Relaxed structures: Ti3CoPd2Ge3

A uniaxial stress strained Ti3CoPd2Ge3 along [100]. Positive strain is tensile. Indices refer to the conventional cell of the ordered crystal (Amm2). On the hexagonal axes of the simpler crystal in which Co and Pd aren't told apart, [100] is of the type <0001>. The atoms and the rest of the lattice relaxed, so that the only stress is the imposed one.

Ti3CoPd2Ge3 (Amm2), -0.5% uniaxial strain along [100], relaxed in PBE (VASP):
{"group": "Amm2", "cell": {"a": 3.713, "b": 11.479, "c": 6.4}, "sites": [["Co", "2b", 0.5, 0, 0.2614], ["Ge", "2a", 0, 0, 0.0298], ["Ge", "4e", 0.5, 0.1624, 0.4911], ["Pd", "4e", 0.5, 0.1269, 0.8769], ["Ti", "2a", 0, 0, 0.5647], ["Ti", "4d", 0, 0.209, 0.204]]}

Ti3CoPd2Ge3 (Amm2), +0.5% uniaxial strain along [100], relaxed in PBE (VASP):
{"group": "Amm2", "cell": {"a": 3.751, "b": 11.445, "c": 6.371}, "sites": [["Co", "2b", 0.5, 0, 0.2602], ["Ge", "2a", 0, 0, 0.0298], ["Ge", "4e", 0.5, 0.1622, 0.491], ["Pd", "4e", 0.5, 0.1267, 0.8779], ["Ti", "2a", 0, 0, 0.5633], ["Ti", "4d", 0, 0.2098, 0.2044]]}

Ti3CoPd2Ge3 (Amm2), +1% uniaxial strain along [100], relaxed in PBE (VASP):
{"group": "Amm2", "cell": {"a": 3.769, "b": 11.428, "c": 6.358}, "sites": [["Co", "2b", 0.5, 0, 0.2597], ["Ge", "2a", 0, 0, 0.0298], ["Ge", "4e", 0.5, 0.1622, 0.491], ["Pd", "4e", 0.5, 0.1265, 0.8784], ["Ti", "2a", 0, 0, 0.5626], ["Ti", "4d", 0, 0.2102, 0.2046]]}

Ti3CoPd2Ge3 (Amm2), +1% uniaxial strain along [100], other dimensions held, relaxed in PBE (VASP):
{"group": "Amm2", "cell": {"a": 3.769, "b": 11.462, "c": 6.386}, "sites": [["Co", "2b", 0.5, 0, 0.2601], ["Ge", "2a", 0, 0, 0.0299], ["Ge", "4e", 0.5, 0.1622, 0.4911], ["Pd", "4e", 0.5, 0.1266, 0.878], ["Ti", "2a", 0, 0, 0.5624], ["Ti", "4d", 0, 0.2099, 0.2046]]}
